Relaxed structures: IrZn8

The outermost plane of Zn on both faces of a (100) film of IrZn8 was replaced by Ag, Cd or Hg. The film has 18 atoms in its cell. They relaxed, at the in-plane lattice that an earlier step gave it.

A (100) film of IrZn8, about 8 Å thick ({110} on the underlying cubic axes), relaxed in PBEsol:
18
Lattice="8.1344 0 0 0 3.7187 0 0 0 19.7969" pbc="T T F"
Zn 0 0 6.485
Zn 2.748 0 6.607
Zn 5.386 0 6.607
Zn 1.346 1.859 7.685
Zn 6.788 1.859 7.685
Ir 4.067 1.859 7.879
Zn 2.686 0 9.217
Zn 5.448 0 9.217
Zn 0 0 9.26
Zn 4.067 1.859 10.537
Zn 1.381 1.859 10.579
Zn 6.754 1.859 10.579
Ir 0 0 11.918
Zn 2.721 0 12.112
Zn 5.413 0 12.112
Zn 1.319 1.859 13.19
Zn 6.815 1.859 13.19
Zn 4.067 1.859 13.312

A (100) film of IrZn8, about 8 Å thick ({110} on the underlying cubic axes), relaxed in r2SCAN:
18
Lattice="8.1344 0 0 0 3.7187 0 0 0 19.7969" pbc="T T F"
Zn 0 0 6.45
Zn 2.747 0 6.583
Zn 5.387 0 6.583
Zn 1.343 1.859 7.663
Zn 6.791 1.859 7.663
Ir 4.067 1.859 7.867
Zn 2.685 0 9.206
Zn 5.449 0 9.206
Zn 0 0 9.256
Zn 4.067 1.859 10.541
Zn 1.382 1.859 10.59
Zn 6.753 1.859 10.59
Ir 0 0 11.93
Zn 2.724 0 12.134
Zn 5.41 0 12.134
Zn 1.32 1.859 13.214
Zn 6.814 1.859 13.214
Zn 4.067 1.859 13.346

A (100) film of IrZn8, about 8 Å thick ({110} on the underlying cubic axes), with Ag for the outermost Zn, relaxed in PBEsol:
18
Lattice="8.1344 0 0 0 3.7187 0 0 0 19.8261" pbc="T T F"
Ag 0 0 6.432
Ag 2.736 0 6.436
Ag 5.398 0 6.436
Zn 1.442 1.859 7.724
Zn 6.693 1.859 7.724
Ir 4.067 1.859 8.14
Zn 0 0 9.119
Zn 2.696 0 9.268
Zn 5.438 0 9.268
Zn 1.371 1.859 10.558
Zn 6.763 1.859 10.558
Zn 4.067 1.859 10.707
Ir 0 0 11.686
Zn 2.626 0 12.102
Zn 5.509 0 12.102
Ag 1.331 1.859 13.39
Ag 4.067 1.859 13.394
Ag 6.803 1.859 13.39

A (100) film of IrZn8, about 8 Å thick ({110} on the underlying cubic axes), with Ag for the outermost Zn, relaxed in r2SCAN:
18
Lattice="8.1344 0 0 0 3.7187 0 0 0 19.8261" pbc="T T F"
Ag 0 0 6.381
Ag 2.733 0 6.367
Ag 5.401 0 6.367
Zn 1.441 1.859 7.716
Zn 6.693 1.859 7.716
Ir 4.067 1.859 8.12
Zn 0 0 9.123
Zn 2.696 0 9.249
Zn 5.439 0 9.249
Zn 1.371 1.859 10.577
Zn 6.763 1.859 10.577
Zn 4.067 1.859 10.703
Ir 0 0 11.706
Zn 2.626 0 12.11
Zn 5.509 0 12.11
Ag 4.067 1.859 13.445
Ag 1.334 1.859 13.459
Ag 6.801 1.859 13.459

A (100) film of IrZn8, about 8 Å thick ({110} on the underlying cubic axes), with Cd for the outermost Zn, relaxed in PBEsol:
18
Lattice="8.1344 0 0 0 3.7187 0 0 0 19.8261" pbc="T T F"
Cd 0 0 5.968
Cd 2.706 0 6.259
Cd 5.428 0 6.259
Zn 1.335 1.859 7.819
Zn 6.799 1.859 7.819
Ir 4.067 1.859 7.999
Zn 0 0 9.209
Zn 2.684 0 9.173
Zn 5.451 0 9.173
Zn 4.067 1.859 10.617
Zn 1.383 1.859 10.653
Zn 6.751 1.859 10.653
Ir 0 0 11.828
Zn 2.732 0 12.007
Zn 5.402 0 12.007
Cd 1.361 1.859 13.567
Cd 6.773 1.859 13.567
Cd 4.067 1.859 13.858

A (100) film of IrZn8, about 8 Å thick ({110} on the underlying cubic axes), with Cd for the outermost Zn, relaxed in r2SCAN:
18
Lattice="8.1344 0 0 0 3.7187 0 0 0 19.8261" pbc="T T F"
Cd 0 0 5.859
Cd 2.703 0 6.204
Cd 5.432 0 6.204
Zn 1.328 1.859 7.808
Zn 6.806 1.859 7.808
Ir 4.067 1.859 7.976
Zn 2.684 0 9.148
Zn 5.451 0 9.148
Zn 0 0 9.212
Zn 4.067 1.859 10.614
Zn 1.384 1.859 10.678
Zn 6.751 1.859 10.678
Ir 0 0 11.85
Zn 2.739 0 12.018
Zn 5.395 0 12.018
Cd 1.365 1.859 13.622
Cd 6.77 1.859 13.622
Cd 4.067 1.859 13.967

A (100) film of IrZn8, about 8 Å thick ({110} on the underlying cubic axes), with Hg for the outermost Zn, relaxed in PBEsol:
18
Lattice="8.1344 0 0 0 3.7187 0 0 0 19.8261" pbc="T T F"
Hg 0 0 5.824
Hg 2.696 0 6.166
Hg 5.439 0 6.166
Zn 1.344 1.859 7.836
Zn 6.79 1.859 7.836
Ir 4.067 1.859 8.025
Zn 2.684 0 9.148
Zn 5.45 0 9.148
Zn 0 0 9.192
Zn 4.067 1.859 10.634
Zn 1.383 1.859 10.678
Zn 6.752 1.859 10.678
Ir 0 0 11.801
Zn 2.723 0 11.99
Zn 5.412 0 11.99
Hg 1.371 1.859 13.66
Hg 6.763 1.859 13.66
Hg 4.067 1.859 14.002

A (100) film of IrZn8, about 8 Å thick ({110} on the underlying cubic axes), with Hg for the outermost Zn, relaxed in r2SCAN:
18
Lattice="8.1344 0 0 0 3.7187 0 0 0 19.8261" pbc="T T F"
Hg 0 0 5.549
Hg 2.68 0 6.076
Hg 5.455 0 6.076
Zn 1.341 1.859 7.86
Zn 6.794 1.859 7.86
Ir 4.067 1.859 7.993
Zn 2.69 0 9.105
Zn 5.444 0 9.105
Zn 0 0 9.191
Zn 4.067 1.859 10.635
Zn 1.377 1.859 10.721
Zn 6.757 1.859 10.721
Ir 0 0 11.833
Zn 2.726 0 11.967
Zn 5.408 0 11.967
Hg 1.387 1.859 13.751
Hg 6.747 1.859 13.751
Hg 4.067 1.859 14.277
